Tetragonal Pd2Ni4Zn5Cd from first principles

Pd2Ni4Zn5Cd was built from PdNi2Zn3 (P4/mmm) by replacing 16.7% of the Zn by Cd in an ordered pattern.

How was it computed?
The geometry is from r2SCAN (500 eV cutoff) under symmetry constraints. Values from the hybrid HSE06, PBEsol and the machine-learned potential SevenNet-0 follow a separate relaxation.

Computing times, on virtual CPUs of a shared AMD EPYC server
Method | k-points | One run
r2SCAN | 8×8×8 | 1.9 min on 1 CPU
PBEsol | 8×8×8 | 75 s on 1 CPU
r2SCAN+rVV10 | 8×8×8 | 86 s on 1 CPU
HSE06 | 8×8×8 | 74 s on 16 CPUs
SevenNet-0 | n/a | under 1 s on 1 CPU
One run is the wall time to compute the 12-atom cell from scratch, at fixed geometry with those k-points, plus any analysis of its bands, orbitals and charges, which differs between methods.

The properties listed below are for a state with no moment on Ni. HSE06 tends to make a metal's bands too wide and its moments too large, so a GGA is often nearer to measurement. The density of states is a broadened average over interpolated bands, and can be 20% or more from the value at the Fermi level itself.

Where are the atoms?
Tetragonal, I4/mmm (No. 139), with a = 3.988 Å, c = 19.467 Å
Ni 8g (0, 1/2, 0.0869)
Cd 2b (0, 0, 1/2)
Zn 2a (0, 0, 0), 4e (0, 0, 0.3379), 4e (0, 0, 0.1617)
Pd 4d (0, 1/2, 1/4)

What does the calculation predict?
Formation energy (eV/atom): r2SCAN gives −0.280, HSE06 gives −0.341, PBEsol gives −0.293, SevenNet-0 gives −0.299
Volume per atom (Å³): r2SCAN gives 12.90, HSE06 gives 13.14, PBEsol gives 12.74, SevenNet-0 gives 13.50
Bulk modulus (GPa): PBEsol gives 163, SevenNet-0 gives 135
Density of states within 0.4 eV of E_F (states/eV per atom): r2SCAN gives 0.35, HSE06 gives 0.26, PBEsol gives 0.36
Shear modulus (GPa): PBEsol gives 57, SevenNet-0 gives 26
Debye temperature from elasticity (K): PBEsol gives 347, SevenNet-0 gives 238

It has no band gap in r2SCAN. It has none in HSE06 either.

What is known of its stability?
At 0 K, r2SCAN finds no imaginary vibration at the zone centre. Its r2SCAN energy of mixing from PdNi2Zn3 and PdNi2Cd3 in the P4/mmm structure is +25 meV/atom.